Relaxed structures: PdAg

In PdAg, every Ag atom was replaced by Cu, Pt or Au. Each began in the structure of PdAg, and the atoms and the lattice relaxed within its symmetry.

PdAg (R-3m), relaxed in vdW-DF-cx (VASP):
{"group": "R-3m", "cell": {"a": 2.797, "c": 13.767}, "sites": [["Ag", "3b", 0, 0, 0.5], ["Pd", "3a", 0, 0, 0]]}

PdAg (R-3m), relaxed in r2SCAN+D3(BJ)-ATM (our DFT code):
{"group": "R-3m", "cell": {"a": 2.814, "c": 13.803}, "sites": [["Ag", "3b", 0, 0, 0.5], ["Pd", "3a", 0, 0, 0]]}

PdCu (R-3m), relaxed in vdW-DF-cx (VASP):
{"group": "R-3m", "cell": {"a": 2.688, "c": 12.686}, "sites": [["Cu", "3b", 0, 0, 0.5], ["Pd", "3a", 0, 0, 0]]}

PdCu (R-3m), relaxed in r2SCAN+D3(BJ)-ATM (our DFT code):
{"group": "R-3m", "cell": {"a": 2.696, "c": 12.638}, "sites": [["Cu", "3b", 0, 0, 0.5], ["Pd", "3a", 0, 0, 0]]}

PdPt (R-3m), relaxed in vdW-DF-cx (VASP):
{"group": "R-3m", "cell": {"a": 2.755, "c": 13.564}, "sites": [["Pd", "3a", 0, 0, 0], ["Pt", "3b", 0, 0, 0.5]]}

PdPt (R-3m), relaxed in r2SCAN+D3(BJ)-ATM (our DFT code):
{"group": "R-3m", "cell": {"a": 2.756, "c": 13.641}, "sites": [["Pd", "3a", 0, 0, 0], ["Pt", "3b", 0, 0, 0.5]]}

PdAu (R-3m), relaxed in vdW-DF-cx (VASP):
{"group": "R-3m", "cell": {"a": 2.829, "c": 13.74}, "sites": [["Au", "3b", 0, 0, 0.5], ["Pd", "3a", 0, 0, 0]]}

PdAu (R-3m), relaxed in r2SCAN+D3(BJ)-ATM (our DFT code):
{"group": "R-3m", "cell": {"a": 2.842, "c": 13.776}, "sites": [["Au", "3b", 0, 0, 0.5], ["Pd", "3a", 0, 0, 0]]}

PdCu (R-3m), held on the lattice of PdAg, relaxed in r2SCAN (our DFT code):
{"group": "R-3m", "cell": {"a": 2.824, "c": 13.851}, "sites": [["Cu", "3b", 0, 0, 0.5], ["Pd", "3a", 0, 0, 0]]}

PdCu (R-3m), held on the lattice of PdAg, relaxed in PBEsol (our DFT code):
{"group": "R-3m", "cell": {"a": 2.792, "c": 13.752}, "sites": [["Cu", "3b", 0, 0, 0.5], ["Pd", "3a", 0, 0, 0]]}

PdCu (R-3m), held on the lattice of PdAg, relaxed in vdW-DF-cx (VASP):
{"group": "R-3m", "cell": {"a": 2.797, "c": 13.767}, "sites": [["Cu", "3b", 0, 0, 0.5], ["Pd", "3a", 0, 0, 0]]}

PdCu (R-3m), held on the lattice of PdAg, relaxed in r2SCAN+D3(BJ)-ATM (our DFT code):
{"group": "R-3m", "cell": {"a": 2.814, "c": 13.803}, "sites": [["Cu", "3b", 0, 0, 0.5], ["Pd", "3a", 0, 0, 0]]}
